Relaxed structures: CuInTe2

In CuInTe2, a fraction x of the Cu atoms was replaced by Li. Every composition used one cell of 8 atoms with 2 of these sites, and the atoms and the lattice relaxed.

CuInTe2 (I-42d), relaxed in HISS (our DFT code):
{"group": "I-42d", "cell": {"a": 6.222, "c": 12.473}, "sites": [["Cu", "4a", 0, 0, 0], ["In", "4b", 0, 0, 0.5], ["Te", "8d", 0.2245, 0.75, 0.125]]}

LiCuIn2Te4 (I-4), relaxed in HSE06 (our DFT code):
{"group": "I-4", "cell": {"a": 6.333, "c": 12.661}, "sites": [["Cu", "2a", 0, 0, 0], ["In", "2b", 0, 0, 0.5], ["In", "2d", 0, 0.5, 0.75], ["Li", "2c", 0, 0.5, 0.25], ["Te", "8g", 0.2322, 0.758, 0.1215]]}

LiCuIn2Te4 (I-4), relaxed in r2SCAN (our DFT code):
{"group": "I-4", "cell": {"a": 6.321, "c": 12.684}, "sites": [["Cu", "2a", 0, 0, 0], ["In", "2b", 0, 0, 0.5], ["In", "2d", 0, 0.5, 0.75], ["Li", "2c", 0, 0.5, 0.25], ["Te", "8g", 0.2287, 0.7601, 0.1206]]}

LiCuIn2Te4 (I-4), relaxed in LDA (GPAW):
{"group": "I-4", "cell": {"a": 6.171, "c": 12.44}, "sites": [["Cu", "2a", 0, 0, 0], ["In", "2b", 0, 0, 0.5], ["In", "2d", 0, 0.5, 0.75], ["Li", "2c", 0, 0.5, 0.25], ["Te", "8g", 0.2244, 0.7597, 0.1208]]}

LiCuIn2Te4 (I-4), relaxed in HISS (our DFT code):
{"group": "I-4", "cell": {"a": 6.309, "c": 12.591}, "sites": [["Cu", "2a", 0, 0, 0], ["In", "2b", 0, 0, 0.5], ["In", "2d", 0, 0.5, 0.75], ["Li", "2c", 0, 0.5, 0.25], ["Te", "8g", 0.2345, 0.7578, 0.1216]]}

LiInTe2 (I-42d), relaxed in HSE06 (our DFT code):
{"group": "I-42d", "cell": {"a": 6.478, "c": 12.654}, "sites": [["In", "4b", 0, 0, 0.5], ["Li", "4a", 0, 0, 0], ["Te", "8d", 0.245, 0.75, 0.125]]}

LiInTe2 (I-42d), relaxed in HISS (our DFT code):
{"group": "I-42d", "cell": {"a": 6.459, "c": 12.572}, "sites": [["In", "4b", 0, 0, 0.5], ["Li", "4a", 0, 0, 0], ["Te", "8d", 0.2471, 0.75, 0.125]]}
